Relaxed structures: GaAlAsSb

In GaAlAsSb, every Sb atom was replaced by N or Bi. Each began in the structure of GaAlAsSb, and the atoms and the lattice relaxed within its symmetry.

GaAlAsN (P3m1), relaxed in r2SCAN (VASP):
{"group": "P3m1", "cell": {"a": 3.586, "c": 5.948}, "sites": [["Al", "1b", "1/3", "2/3", 0.0521], ["As", "1c", "2/3", "1/3", 0.8683], ["Ga", "1c", "2/3", "1/3", 0.4602], ["N", "1b", "1/3", "2/3", 0.3673]]}

GaAlAsN (P3m1), relaxed in LDA (GPAW):
{"group": "P3m1", "cell": {"a": 3.544, "c": 5.946}, "sites": [["Al", "1b", "1/3", "2/3", 0.0545], ["As", "1c", "2/3", "1/3", 0.866], ["Ga", "1c", "2/3", "1/3", 0.4587], ["N", "1b", "1/3", "2/3", 0.3688]]}

GaAlAsBi (P3m1), relaxed in r2SCAN (VASP):
{"group": "P3m1", "cell": {"a": 4.227, "c": 7.008}, "sites": [["Al", "1b", "1/3", "2/3", 0.9781], ["As", "1c", "2/3", "1/3", 0.8761], ["Bi", "1b", "1/3", "2/3", 0.3711], ["Ga", "1c", "2/3", "1/3", 0.5227]]}

GaAlAsBi (P3m1), relaxed in PBEsol (VASP):
{"group": "P3m1", "cell": {"a": 4.224, "c": 6.987}, "sites": [["Al", "1b", "1/3", "2/3", 0.9772], ["As", "1c", "2/3", "1/3", 0.8767], ["Bi", "1b", "1/3", "2/3", 0.3711], ["Ga", "1c", "2/3", "1/3", 0.523]]}

GaAlAsBi (P3m1), relaxed in LDA (GPAW):
{"group": "P3m1", "cell": {"a": 4.183, "c": 6.927}, "sites": [["Al", "1b", "1/3", "2/3", 0.9778], ["As", "1c", "2/3", "1/3", 0.8769], ["Bi", "1b", "1/3", "2/3", 0.3713], ["Ga", "1c", "2/3", "1/3", 0.5219]]}

GaAlAsBi (P3m1), held on the lattice of GaAlAsSb, relaxed in r2SCAN (VASP):
{"group": "P3m1", "cell": {"a": 4.164, "c": 6.883}, "sites": [["Al", "1b", "1/3", "2/3", 0.9773], ["As", "1c", "2/3", "1/3", 0.8775], ["Bi", "1b", "1/3", "2/3", 0.37], ["Ga", "1c", "2/3", "1/3", 0.5231]]}

GaAlAsBi (P3m1), held on the lattice of GaAlAsSb, relaxed in PBEsol (VASP):
{"group": "P3m1", "cell": {"a": 4.159, "c": 6.865}, "sites": [["Al", "1b", "1/3", "2/3", 0.9764], ["As", "1c", "2/3", "1/3", 0.8781], ["Bi", "1b", "1/3", "2/3", 0.3699], ["Ga", "1c", "2/3", "1/3", 0.5236]]}

GaAlAsBi (P3m1), held on the lattice of GaAlAsSb, relaxed in LDA (GPAW):
{"group": "P3m1", "cell": {"a": 4.121, "c": 6.806}, "sites": [["Al", "1b", "1/3", "2/3", 0.977], ["As", "1c", "2/3", "1/3", 0.8785], ["Bi", "1b", "1/3", "2/3", 0.37], ["Ga", "1c", "2/3", "1/3", 0.5224]]}
